Relaxed structures: TiNbZn4

Biaxial strain was applied to TiNbZn4 in the (001) plane. Positive strain is tensile. The atoms and the rest of the lattice relaxed, so that the only stress is the imposed one.

TiNbZn4 (F-43m), relaxed in PBEsol (VASP):
{"group": "F-43m", "cell": {"a": 7.022}, "sites": [["Nb", "4c", 0.25, 0.25, 0.25], ["Ti", "4a", 0, 0, 0], ["Zn", "16e", 0.125, 0.125, 0.625]]}

TiNbZn4 (F-43m), -1.5% biaxial strain in the (001) plane, relaxed in r2SCAN (VASP):
{"group": "I-4m2", "cell": {"a": 4.923, "c": 7.146}, "sites": [["Nb", "2d", 0, 0.5, 0.75], ["Ti", "2a", 0, 0, 0], ["Zn", "8i", 0, 0.2505, 0.3755]]}

TiNbZn4 (F-43m), -1.5% biaxial strain in the (001) plane, relaxed in PBEsol (VASP):
{"group": "I-4m2", "cell": {"a": 4.891, "c": 7.102}, "sites": [["Nb", "2d", 0, 0.5, 0.75], ["Ti", "2a", 0, 0, 0], ["Zn", "8i", 0, 0.2505, 0.3754]]}

TiNbZn4 (F-43m), -3% biaxial strain in the (001) plane, relaxed in r2SCAN (VASP):
{"group": "I-4m2", "cell": {"a": 4.848, "c": 7.23}, "sites": [["Nb", "2d", 0, 0.5, 0.75], ["Ti", "2a", 0, 0, 0], ["Zn", "8i", 0, 0.251, 0.3759]]}

TiNbZn4 (F-43m), -3% biaxial strain in the (001) plane, relaxed in PBEsol (VASP):
{"group": "I-4m2", "cell": {"a": 4.816, "c": 7.188}, "sites": [["Nb", "2d", 0, 0.5, 0.75], ["Ti", "2a", 0, 0, 0], ["Zn", "8i", 0, 0.2509, 0.3758]]}

TiNbZn4 (F-43m), -4.5% biaxial strain in the (001) plane, relaxed in r2SCAN (VASP):
{"group": "I-4m2", "cell": {"a": 4.773, "c": 7.319}, "sites": [["Nb", "2d", 0, 0.5, 0.75], ["Ti", "2a", 0, 0, 0], ["Zn", "8i", 0, 0.2512, 0.3761]]}

TiNbZn4 (F-43m), -4.5% biaxial strain in the (001) plane, relaxed in PBEsol (VASP):
{"group": "I-4m2", "cell": {"a": 4.742, "c": 7.28}, "sites": [["Nb", "2d", 0, 0.5, 0.75], ["Ti", "2a", 0, 0, 0], ["Zn", "8i", 0, 0.2512, 0.3761]]}

TiNbZn4 (F-43m), -4.5% biaxial strain in the (001) plane, other dimensions held, relaxed in r2SCAN (VASP):
{"group": "I-4m2", "cell": {"a": 4.773, "c": 7.069}, "sites": [["Nb", "2d", 0, 0.5, 0.75], ["Ti", "2a", 0, 0, 0], ["Zn", "8i", 0, 0.2509, 0.3757]]}

TiNbZn4 (F-43m), -4.5% biaxial strain in the (001) plane, other dimensions held, relaxed in PBEsol (VASP):
{"group": "I-4m2", "cell": {"a": 4.742, "c": 7.022}, "sites": [["Nb", "2d", 0, 0.5, 0.75], ["Ti", "2a", 0, 0, 0], ["Zn", "8i", 0, 0.2509, 0.3757]]}
